Computed properties of HfZrTa2Nb4C8 (Immm)

HfZrTa2Nb4C8 was modelled from HfTaNb2C4 (Cmmm; itself made from TaC by substitution) by replacing 50% of the Hf by Zr in an ordered pattern.

Structure relaxed by PBE in the program VASP. Relaxed separately: the machine-learned potential SevenNet-l3i5.

Computing times, on virtual CPUs of a shared server
Method | k-points | One run
PBE (VASP) | 7×7×7 | 3.4 min on 8 CPUs
r2SCAN (VASP) | 7×7×7 | 2.9 min on 16 CPUs
SevenNet-l3i5 | n/a | 1.5 s on 1 CPU
One run is the wall time to compute the 16-atom cell from scratch, at fixed geometry with those k-points, plus any analysis of its bands, orbitals and charges, which differs between methods.

The density of states is a broadened average over interpolated bands, and can be 20% or more from the value at the Fermi level itself. The formation energy's elemental references include diamond-cubic C.

Orthorhombic, Immm (No. 71), with a = 6.398 Å, b = 6.407 Å, c = 9.048 Å
C 4j (1/2, 0, 0.246), 4i (0, 0, 0.247), 8n (0.251, 0.243, 0)
Nb 8k (1/4, 1/4, 1/4)
Zr 2d (0, 1/2, 0)
Hf 2c (0, 0, 1/2)
Ta 2a (0, 0, 0), 2b (1/2, 0, 0)

Property | PBE | SevenNet-l3i5
Formation energy (eV/atom) | −0.732 | −0.686
Volume per atom (Å³) | 11.59 | 11.70
Bulk modulus (GPa) | n/a | 288
Density of states within 0.4 eV of E_F (states/eV per atom) | 0.32 | n/a

It has no band gap in PBE.

At 0 K, SevenNet-l3i5 finds no imaginary vibration at the zone centre.